Trigonal Zn6Bi3BrCl2 from first principles

Zn6Bi3BrCl2 was modelled from Zn2PBr (P3m1; itself made from ZnO by substitution) by replacing 66.7% of the Br by Cl in an ordered pattern, then replacing P by Bi.

PBE+D3(BJ): plane-wave DFT (our DFT code), gave the structure
r2SCAN+D3(BJ): meta-GGA DFT (our DFT code), relaxed for itself

Computing times, on virtual CPUs of a shared Intel Xeon (Granite Rapids) server
Method | k-points | One run
PBE+D3(BJ) (our DFT code) | 5×5×5 | 2.4 min on 1 CPU
r2SCAN+D3(BJ) (our DFT code) | 5×5×5 | 81 s on 1 CPU
HSE03 (our DFT code) | 3×3×3 | 1.9 min on 6 CPUs
One run is the wall time to compute the 12-atom cell from scratch, at fixed geometry with those k-points, plus any analysis of its bands, orbitals and charges, which differs between methods.

A machine-learned potential finds that this structure, once disturbed, distorts and gains at least 115 meV per atom. The density of states is a broadened average over interpolated bands, and can be 20% or more from the value at the Fermi level itself. The formation energy's elemental references include the Br2 molecule.

The crystal is trigonal (P31m). Its primitive cell in POSCAR format:
Zn6Bi3BrCl2
1.0
0 7.8557 0
-6.8033 -3.9279 0
0 0 6.5522
Bi Zn Cl Br
3 6 2 1
Direct
0.002 0.6686 0.4106
0.3314 0.3333 0.4106
0.6667 0.998 0.4106
0 0 0.475
0.3333 0.6667 0.475
0.6667 0.3333 0.4467
0.0112 0.6779 0.0078
0.3221 0.3333 0.0078
0.6667 0.9888 0.0078
0 0 0.8773
0.3333 0.6667 0.8773
0.6667 0.3333 0.8752

Property | Method and value
Formation energy (eV/atom) | PBE+D3(BJ) gives −0.109, r2SCAN+D3(BJ) gives −0.195
Volume per atom (Å³) | PBE+D3(BJ) gives 29.18, r2SCAN+D3(BJ) gives 28.78
Density of states within 0.4 eV of E_F (states/eV per atom) | PBE+D3(BJ) gives 0.20, r2SCAN+D3(BJ) gives 0.17

It has no band gap in PBE+D3(BJ). Local-orbital PBE+D4 in the program CP2K has no result, as it failed a test of convergence.